Relaxed structures: CaGe2O5

In CaGe2O5, one Ge atom in 8 (4-fold site) was replaced by Cu, Te or Au. All runs used one cell of 32 atoms, in which the atoms and the lattice relaxed.

Cu substituting for Ge (4-fold site) in CaGe2O5 (C2/c), 1 in 8, spin-polarized, relaxed in HSE06:
32
Lattice="-6.5794 0 0.0232 0.5453 -4.4038 6.3432 0.5453 4.4038 6.3432" pbc="T T T"
O -0.655 -0.58 1.612
O -3.175 -0.53 2.689
Ge -1.414 -0.019 3.173
O -6.151 0.479 3.582
O -0.981 -1.786 3.821
Ge -2.058 -2.791 4.766
Ca -5.348 -1.516 4.778
O -2.058 0.594 4.766
Cu -5.348 1.634 4.778
Ca -2.058 2.883 4.766
O -3.136 -1.786 5.711
O 0.136 2.662 5.749
O -1.255 -3.887 5.868
O -4.545 0.479 5.974
Ge -2.703 -0.019 6.359
O -0.941 -0.53 6.843
O -4.221 3.903 6.86
O -5.641 -2.617 7.007
O -2.331 1.779 6.994
Ge -0.141 -1.636 7.947
O -3.462 -0.58 7.92
Ca -0.105 1.522 7.898
Ge -3.43 2.768 7.928
Ca -3.466 -2.882 7.977
O -1.241 -2.625 8.881
O -4.51 1.787 8.892
O 0.65 -0.501 9.016
Ge -4.128 -0.001 9.545
O -2.316 0.517 10.007
O -3.708 -1.742 10.126
O -4.803 0.619 11.121
Ge -5.477 -0.001 12.697

Cu substituting for Ge (4-fold site) in CaGe2O5 (C2/c), 1 in 8, spin-polarized, relaxed in PBEsol:
32
Lattice="-6.5452 0 0.0159 0.5494 -4.4109 6.3499 0.5494 4.4109 6.3499" pbc="T T T"
O -0.654 -0.615 1.6
O -3.175 -0.528 2.724
Ge -1.385 -0.017 3.182
O -6.101 0.48 3.556
O -0.943 -1.796 3.82
Ge -2.042 -2.795 4.768
Ca -5.315 -1.482 4.776
O -2.042 0.624 4.768
Cu -5.315 1.601 4.776
Ca -2.042 2.899 4.768
O -3.142 -1.796 5.717
O 0.128 2.673 5.74
O -1.268 -3.902 5.904
O -4.529 0.48 5.997
Ge -2.7 -0.017 6.355
O -0.91 -0.528 6.813
O -4.163 3.92 6.834
O -5.58 -2.619 7.009
O -2.283 1.782 6.998
O -3.431 -0.615 7.937
Ca -0.084 1.501 7.881
Ge -3.399 2.772 7.933
Ca -3.451 -2.909 8.005
Ge -0.137 -1.639 7.953
O -1.252 -2.629 8.888
O -4.5 1.792 8.894
O 0.628 -0.49 9.052
Ge -4.102 0.004 9.557
O -2.268 0.509 9.982
O -3.663 -1.738 10.147
O -4.766 0.663 11.126
Ge -5.43 0.004 12.695

Cu substituting for Ge (4-fold site) in CaGe2O5 (C2/c), 1 in 8, spin-polarized, relaxed in r2SCAN:
32
Lattice="-6.5431 0 0.0049 0.5599 -4.4069 6.3441 0.5599 4.4069 6.3441" pbc="T T T"
O -0.655 -0.596 1.597
O -3.16 -0.537 2.703
Ge -1.383 -0.016 3.174
O -6.097 0.489 3.546
O -0.949 -1.787 3.817
Ge -2.034 -2.79 4.76
Ca -5.305 -1.49 4.762
O -2.034 0.605 4.76
Cu -5.305 1.607 4.762
Ca -2.034 2.895 4.76
O -3.119 -1.787 5.703
O 0.141 2.672 5.735
O -1.247 -3.884 5.885
O -4.514 0.489 5.979
Ge -2.685 -0.016 6.346
O -0.907 -0.537 6.817
O -4.163 3.9 6.827
O -5.578 -2.621 6.994
O -2.283 1.776 6.99
Ge -0.122 -1.637 7.944
O -3.412 -0.596 7.922
Ca -0.076 1.504 7.884
Ge -3.385 2.77 7.919
Ca -3.431 -2.903 7.98
O -1.224 -2.631 8.874
O -4.473 1.786 8.875
O 0.656 -0.506 9.037
Ge -4.082 0.004 9.537
O -2.26 0.523 9.979
O -3.649 -1.735 10.129
O -4.745 0.639 11.106
Ge -5.409 0.004 12.676

Cu substituting for Ge (4-fold site) in CaGe2O5 (C2/c), 1 in 8, spin-polarized, relaxed in r2SCAN+D3(BJ)-ATM:
32
Lattice="-6.5169 0 -0.0019 0.5643 -4.399 6.3316 0.5643 4.399 6.3316" pbc="T T T"
O -0.65 -0.599 1.593
O -3.151 -0.539 2.703
Ge -1.374 -0.016 3.166
O -6.061 0.491 3.523
O -0.936 -1.782 3.809
Ge -2.021 -2.785 4.748
Ca -5.279 -1.483 4.747
O -2.021 0.608 4.748
Cu -5.279 1.602 4.747
Ca -2.021 2.895 4.748
O -3.105 -1.782 5.687
O 0.143 2.668 5.721
O -1.242 -3.874 5.88
O -4.497 0.491 5.971
Ge -2.667 -0.016 6.33
O -0.89 -0.539 6.793
O -4.133 3.891 6.799
O -5.543 -2.618 6.974
O -2.262 1.771 6.974
Ge -0.113 -1.634 7.928
O -3.391 -0.599 7.903
Ca -0.067 1.497 7.866
Ge -3.364 2.765 7.9
Ca -3.41 -2.902 7.961
O -1.215 -2.628 8.853
O -4.451 1.781 8.851
O 0.656 -0.508 9.029
Ge -4.056 0.005 9.513
O -2.235 0.525 9.948
O -3.62 -1.731 10.107
O -4.715 0.642 11.079
Ge -5.373 0.005 12.644

Te substituting for Ge (4-fold site) in CaGe2O5 (C2/c), 1 in 8, relaxed in HSE06:
32
Lattice="-6.6703 -0.3018 0.0509 0.3267 -4.6734 6.3718 0.72 4.3332 6.1149" pbc="T T T"
Ge -6.637 -0.296 0.069
O -0.642 -0.701 1.578
O -3.22 -0.588 2.432
O -1.609 1.736 2.596
Ge -1.509 -0.258 3.162
O -1.252 -2.114 3.649
O -0.032 0.055 4.17
Te -5.292 1.134 4.285
O -2.474 0.353 4.638
Ge -2.221 -3.081 4.72
Ca -2.079 2.703 4.791
Ca -5.731 -2.04 5.09
O 0.259 2.599 5.279
O -3.368 -2.057 5.585
O -4.718 0.339 5.919
O -1.455 -4.038 5.996
Ge -2.821 -0.32 6.277
O -4.167 3.399 6.555
O -1.053 -1.004 6.67
O -2.265 1.399 6.96
O -5.787 -3.26 7.207
Ca 0.09 1.309 7.567
Ca -3.399 -3.232 7.729
O -3.535 -0.934 7.814
Ge -3.407 2.435 7.809
Ge -0.263 -1.896 7.987
O 0.644 -0.632 8.783
O -4.44 1.472 8.859
Ge -4.137 -0.391 9.449
O -2.355 0.036 9.956
O -3.732 -2.051 10.086
O -4.974 0.104 10.991

Te substituting for Ge (4-fold site) in CaGe2O5 (C2/c), 1 in 8, relaxed in PBEsol:
32
Lattice="-6.589 -0.332 0.0354 0.3194 -4.7271 6.4496 0.7468 4.294 6.122" pbc="T T T"
O -0.59 -0.724 1.603
O -3.203 -0.577 2.417
O -1.588 1.724 2.611
Ge -1.494 -0.261 3.169
O -1.226 -2.14 3.671
O -0.053 0.058 4.233
Te -5.118 1.019 4.341
O -2.522 0.34 4.652
Ge -2.187 -3.135 4.751
Ca -2.048 2.671 4.802
Ca -5.707 -2.097 5.153
O 0.28 2.573 5.291
O -3.362 -2.107 5.6
O -1.465 -4.082 6.094
O -4.667 0.259 6.083
Ge -5.803 3.95 6.163
Ge -2.784 -0.386 6.32
O -4.032 3.287 6.479
O -0.998 -1.106 6.664
O -2.161 1.319 7.003
O -5.664 -3.362 7.291
Ca 0.127 1.265 7.596
Ca -3.318 -3.31 7.738
Ge -3.339 2.359 7.825
O -3.431 -1.047 7.872
Ge -0.247 -1.954 8.063
O 0.622 -0.638 8.845
O -4.362 1.408 8.917
Ge -4.079 -0.482 9.486
O -2.27 -0.103 10.012
O -3.695 -2.181 10.059
O -4.882 0.021 11.053

Te substituting for Ge (4-fold site) in CaGe2O5 (C2/c), 1 in 8, relaxed in r2SCAN:
32
Lattice="-6.6353 -0.314 0.0404 0.3279 -4.6996 6.4002 0.7348 4.3095 6.1064" pbc="T T T"
Ge -6.596 -0.316 0.053
O -0.612 -0.708 1.587
O -3.196 -0.597 2.415
O -1.606 1.727 2.595
Ge -1.501 -0.261 3.161
O -1.229 -2.125 3.659
O -0.048 0.066 4.197
Te -5.206 1.075 4.292
O -2.496 0.34 4.636
Ge -2.2 -3.109 4.722
Ca -2.062 2.689 4.793
Ca -5.722 -2.06 5.113
O 0.279 2.584 5.269
O -3.36 -2.083 5.575
O -1.455 -4.062 6.028
O -4.696 0.299 5.982
Ge -2.805 -0.357 6.286
O -4.099 3.348 6.512
O -1.028 -1.052 6.661
O -2.219 1.353 6.97
O -5.734 -3.306 7.238
Ca 0.109 1.279 7.561
Ca -3.362 -3.28 7.715
O -3.496 -0.99 7.824
Ge -3.373 2.394 7.803
Ge -0.257 -1.924 8.015
O 0.635 -0.642 8.807
O -4.404 1.439 8.867
Ge -4.108 -0.435 9.451
O -2.309 -0.028 9.951
O -3.712 -2.107 10.065
O -4.918 0.062 11.003

Te substituting for Ge (4-fold site) in CaGe2O5 (C2/c), 1 in 8, relaxed in r2SCAN+D3(BJ)-ATM:
32
Lattice="-6.6112 -0.3184 0.0393 0.3245 -4.6965 6.391 0.7367 4.2914 6.0858" pbc="T T T"
Ge -6.569 -0.321 0.049
O -0.597 -0.705 1.588
O -3.18 -0.599 2.403
O -1.601 1.717 2.59
Ge -1.495 -0.26 3.153
O -1.221 -2.123 3.651
O -0.06 0.073 4.206
Te -5.176 1.055 4.275
O -2.503 0.332 4.622
Ge -2.19 -3.112 4.707
Ca -2.05 2.675 4.783
Ca -5.709 -2.06 5.11
O 0.285 2.577 5.247
O -3.354 -2.09 5.554
O -1.454 -4.063 6.019
O -4.681 0.29 5.975
Ge -2.797 -0.369 6.269
O -4.069 3.328 6.481
O -1.027 -1.069 6.642
O -2.202 1.332 6.954
O -5.71 -3.312 7.23
Ca 0.115 1.267 7.536
Ca -3.351 -3.293 7.688
O -3.488 -1.007 7.804
Ge -3.357 2.374 7.78
Ge -0.259 -1.929 8.004
O 0.627 -0.646 8.796
O -4.384 1.424 8.847
Ge -4.092 -0.45 9.425
O -2.292 -0.05 9.914
O -3.699 -2.121 10.042
O -4.896 0.049 10.978

Au substituting for Ge (4-fold site) in CaGe2O5 (C2/c), 1 in 8, spin-polarized, relaxed in HSE06 (doubtful: two programs disagree under PBEsol):
32
Lattice="-6.4654 0 0.0046 0.5535 -4.504 6.4002 0.5535 4.504 6.4002" pbc="T T T"
O -0.685 -0.578 1.607
O -1.65 1.832 2.626
O -3.094 -0.545 2.712
Ge -1.335 -0.048 3.206
O -5.832 0.205 3.524
O -0.96 -1.835 3.844
Ge -2.009 -2.855 4.802
Ca -5.242 -1.64 4.804
O -2.009 0.608 4.802
Au -5.242 1.568 4.804
Ca -2.009 2.972 4.802
O -3.058 -1.835 5.76
O -1.227 -3.945 5.924
O 0.216 2.827 5.919
O -4.652 0.205 6.085
Ge -5.88 -4.433 6.434
Ge -2.684 -0.048 6.398
O -0.925 -0.545 6.892
O -4.088 4.074 6.932
O -2.369 1.832 6.978
O -5.507 -2.662 7.088
Ca -3.312 -2.922 8.023
Ge -0.105 -1.619 8.014
O -3.334 -0.578 7.996
Ca -0.153 1.582 7.981
Ge -3.36 2.885 7.99
O -4.424 1.842 8.921
O 0.623 -0.43 9.072
Ge -4.051 0.071 9.575
O -3.681 -1.677 10.085
O -2.239 0.559 10.08
O -4.689 0.629 11.204

Au substituting for Ge (4-fold site) in CaGe2O5 (C2/c), 1 in 8, spin-polarized, relaxed in PBEsol (doubtful: two programs disagree under PBEsol):
32
Lattice="-6.4387 0 0.0083 0.5474 -4.5108 6.4055 0.5474 4.5108 6.4055" pbc="T T T"
O -0.661 -0.609 1.615
O -1.673 1.835 2.625
O -3.1 -0.536 2.74
Ge -1.322 -0.043 3.219
O -5.803 0.202 3.481
O -0.937 -1.844 3.848
Ge -2.004 -2.865 4.807
Ca -5.223 -1.613 4.811
O -2.004 0.641 4.807
Au -5.223 1.567 4.811
Ca -2.004 2.979 4.807
O -3.071 -1.844 5.767
O 0.187 2.83 5.934
O -1.25 -3.965 5.963
O -4.643 0.202 6.142
Ge -5.855 -4.437 6.436
Ge -2.686 -0.043 6.396
O -0.908 -0.536 6.875
O -4.046 4.087 6.905
O -2.335 1.835 6.989
O -5.468 -2.661 7.094
Ca -3.308 -2.945 8.039
Ge -0.111 -1.623 8.023
O -3.347 -0.609 8
Ca -0.153 1.565 7.981
Ge -3.349 2.888 7.997
O -4.431 1.849 8.934
O 0.586 -0.424 9.115
Ge -4.044 0.073 9.592
O -3.648 -1.681 10.086
O -2.211 0.546 10.057
O -4.676 0.665 11.217

Au substituting for Ge (4-fold site) in CaGe2O5 (C2/c), 1 in 8, spin-polarized, relaxed in r2SCAN (doubtful: two programs disagree under PBEsol):
32
Lattice="-6.4403 0 -0.0032 0.559 -4.5084 6.401 0.559 4.5084 6.401" pbc="T T T"
O -0.67 -0.59 1.608
O -1.656 1.827 2.617
O -3.088 -0.551 2.721
Ge -1.322 -0.046 3.209
O -5.806 0.209 3.471
O -0.941 -1.835 3.845
Ge -1.996 -2.856 4.8
Ca -5.216 -1.618 4.798
O -1.996 0.618 4.8
Au -5.216 1.57 4.798
Ca -1.996 2.981 4.8
O -3.051 -1.835 5.754
O -1.23 -3.94 5.947
O 0.192 2.841 5.92
O -4.626 0.209 6.125
Ge -5.848 -4.434 6.421
Ge -2.67 -0.046 6.39
O -0.904 -0.551 6.878
O -4.051 4.066 6.902
O -2.336 1.827 6.982
O -5.466 -2.667 7.081
Ca -3.291 -2.943 8.023
Ge -0.095 -1.626 8.015
O -3.322 -0.59 7.991
Ca -0.142 1.565 7.977
Ge -3.338 2.882 7.985
O -4.407 1.841 8.915
O 0.618 -0.442 9.098
Ge -4.025 0.074 9.576
O -3.625 -1.667 10.08
O -2.203 0.568 10.053
O -4.657 0.646 11.199

Au substituting for Ge (4-fold site) in CaGe2O5 (C2/c), 1 in 8, spin-polarized, relaxed in r2SCAN+D3(BJ)-ATM:
32
Lattice="-6.4136 0 -0.0098 0.5633 -4.5001 6.3886 0.5633 4.5001 6.3886" pbc="T T T"
O -0.665 -0.593 1.603
O -1.65 1.822 2.61
O -3.077 -0.553 2.72
Ge -1.311 -0.046 3.201
O -5.77 0.211 3.449
O -0.928 -1.83 3.837
Ge -1.983 -2.851 4.788
Ca -5.189 -1.609 4.783
O -1.983 0.621 4.788
Au -5.189 1.566 4.783
Ca -1.983 2.979 4.788
O -3.037 -1.83 5.738
O -1.224 -3.931 5.942
O 0.195 2.837 5.906
O -4.608 0.211 6.117
Ge -5.816 -4.425 6.403
Ge -2.654 -0.046 6.374
O -0.888 -0.553 6.855
O -4.02 4.057 6.875
O -2.315 1.822 6.966
O -5.43 -2.663 7.063
Ca -3.267 -2.942 8.004
Ge -0.087 -1.623 7.999
O -3.3 -0.593 7.973
Ca -0.135 1.558 7.961
Ge -3.315 2.878 7.965
O -4.385 1.837 8.892
O 0.618 -0.443 9.09
Ge -3.999 0.075 9.552
O -2.178 0.569 10.022
O -3.597 -1.663 10.058
O -4.626 0.65 11.172
